Lu2NS (R3m)

This crystal was built from Sc2NS (R3m) by replacing Sc by Lu.

The geometry is from r2SCAN (500 eV cutoff) under symmetry constraints. Values from the hybrid HSE06 follow a separate relaxation.

Computing times, on virtual CPUs of a shared AMD EPYC server
Method | k-points | One run
r2SCAN | 13×13×13 | 70 s on 1 CPU
r2SCAN+SOC | 13×13×13 | 2 min on 2 CPUs
HSE06 | 11×11×11 | 57 s on 8 CPUs
One run is the wall time to compute the 4-atom cell from scratch, at fixed geometry with those k-points, plus any analysis of its bands, orbitals and charges, which differs between methods.

The formation energy's elemental references include the S8 molecule. The plasma energy is the unscreened one, from the bands' slopes on the Fermi surface, which was sampled on a fine grid of its own, and not on the k-mesh. It is not the plasmon's energy, which is shifted by transitions between bands. Among metals that have been measured, Drude fits to optical data mostly come within 10% of such values for simple and noble metals. They are up to about 40% lower for transition metals and their compounds, and lower still for strongly correlated ones. The mean over directions is a root mean square, and can be far from the value in any one direction: here the values in the basal plane and along c differ by a factor of up to 2.0. The resistivity is only the part that phonons cause in a perfect, ordered crystal, by the Boltzmann equation with harmonic phonons and no thermal expansion. In tests, half of 74 compounds measured 1.1 to 2 times r2SCAN's value, or 1.2 to 2.1 times PBEsol's, in part from their defects. A quarter measured more, carbides often several times as much, and a few about a third less than was computed. The mean over directions is the inverse of the mean conductivity, and is near a polycrystal's value. HSE06 tends to make a metal's bands too wide and its moments too large, so a GGA is often nearer to measurement.

Property | Method and value
Formation energy (eV/atom) | r2SCAN gives −2.031, HSE06 gives −1.882
Volume per atom (Å³) | r2SCAN gives 16.35, HSE06 gives 16.50
Resistivity from phonons at 300 K (mean over directions), in μΩ cm | r2SCAN gives 44.3
Drude plasma energy (mean over directions), in eV | r2SCAN gives 3.56

It has no band gap in r2SCAN, and the states at the Fermi level are mainly Lu d. It has none in HSE06 either. PBEsol in a DFT program disagrees on the resistivity from phonons at 300 K (mean over directions), giving 29.7 μΩ cm.

At 0 K, r2SCAN finds no imaginary vibration in a supercell of 500 atoms.

Trigonal, R3m (No. 160, hexagonal axes), with a = 3.484 Å, c = 18.657 Å
N 3a (0, 0, 0.5942)
S 3a (0, 0, 0.7660)
Lu 3a (0, 0, 0.0010), 3a (0, 0, 0.1981)